Relaxed structures: AgCuNiSn

In AgCuNiSn, every Ni atom was replaced by Co or Pd. Each began in the structure of AgCuNiSn, and the atoms and the lattice relaxed within its symmetry.

AgCuNiSn (R3m), unstable to distortion according to a learned potential, relaxed in PBEsol:
{"group": "R3m", "cell": {"a": 4.344, "c": 21.806}, "sites": [["Ag", "3a", 0, 0, 0.2539], ["Ag", "3a", 0, 0, 0.8722], ["Cu", "3a", 0, 0, 0.3732], ["Cu", "3a", 0, 0, 0.6292], ["Ni", "3a", 0, 0, 0.1273], ["Ni", "3a", 0, 0, 0.7455], ["Sn", "3a", 0, 0, 0.0102], ["Sn", "3a", 0, 0, 0.4884]]}

AgCuNiSn (R3m), unstable to distortion according to a learned potential, relaxed in r2SCAN+rVV10:
{"group": "R3m", "cell": {"a": 4.346, "c": 21.903}, "sites": [["Ag", "3a", 0, 0, 0.1276], ["Ag", "3a", 0, 0, 0.7462], ["Cu", "3a", 0, 0, 0.3698], ["Cu", "3a", 0, 0, 0.6273], ["Ni", "3a", 0, 0, 0.2542], ["Ni", "3a", 0, 0, 0.873], ["Sn", "3a", 0, 0, 0.5125], ["Sn", "3a", 0, 0, 0.9895]]}

AgCuPdSn (R3m), unstable to distortion according to a learned potential, relaxed in r2SCAN+rVV10:
{"group": "R3m", "cell": {"a": 4.487, "c": 22.092}, "sites": [["Ag", "3a", 0, 0, 0.1245], ["Ag", "3a", 0, 0, 0.7414], ["Cu", "3a", 0, 0, 0.3806], ["Cu", "3a", 0, 0, 0.6236], ["Pd", "3a", 0, 0, 0.2617], ["Pd", "3a", 0, 0, 0.8695], ["Sn", "3a", 0, 0, 0.5062], ["Sn", "3a", 0, 0, 0.9925]]}

AgCuPdSn (R3m), held on the lattice of AgCuNiSn, relaxed in PBEsol:
{"group": "R3m", "cell": {"a": 4.344, "c": 21.806}, "sites": [["Ag", "3a", 0, 0, 0.2582], ["Ag", "3a", 0, 0, 0.8756], ["Cu", "3a", 0, 0, 0.3761], ["Cu", "3a", 0, 0, 0.6204], ["Pd", "3a", 0, 0, 0.1296], ["Pd", "3a", 0, 0, 0.7396], ["Sn", "3a", 0, 0, 0.0061], ["Sn", "3a", 0, 0, 0.4943]]}
